Relaxed structures: TaNbO5

In TaNbO5, every O atom was replaced by S or Se. Each began in the structure of TaNbO5, and the atoms and the lattice relaxed within its symmetry.

TaNbS5 (Pmm2), relaxed in r2SCAN (VASP):
{"group": "Pmm2", "cell": {"a": 4.577, "b": 14.51, "c": 6.103}, "sites": [["Nb", "2h", 0.5, 0.3495, 0.8923], ["S", "1a", 0, 0, 0.9586], ["S", "1d", 0.5, 0.5, 0.0407], ["S", "2g", 0, 0.1407, 0.4556], ["S", "2g", 0, 0.3208, 0.0275], ["S", "2h", 0.5, 0.1773, 0.974], ["S", "2h", 0.5, 0.3584, 0.5446], ["Ta", "2g", 0, 0.1501, 0.1065]]}

TaNbSe5 (Pmm2), relaxed in r2SCAN (VASP):
{"group": "Pmm2", "cell": {"a": 4.754, "b": 15.269, "c": 6.461}, "sites": [["Nb", "2h", 0.5, 0.3499, 0.8939], ["Se", "1a", 0, 0, 0.9547], ["Se", "1d", 0.5, 0.5, 0.0441], ["Se", "2g", 0, 0.1396, 0.4542], ["Se", "2g", 0, 0.3213, 0.0398], ["Se", "2h", 0.5, 0.1767, 0.9622], ["Se", "2h", 0.5, 0.3585, 0.5454], ["Ta", "2g", 0, 0.1497, 0.1052]]}
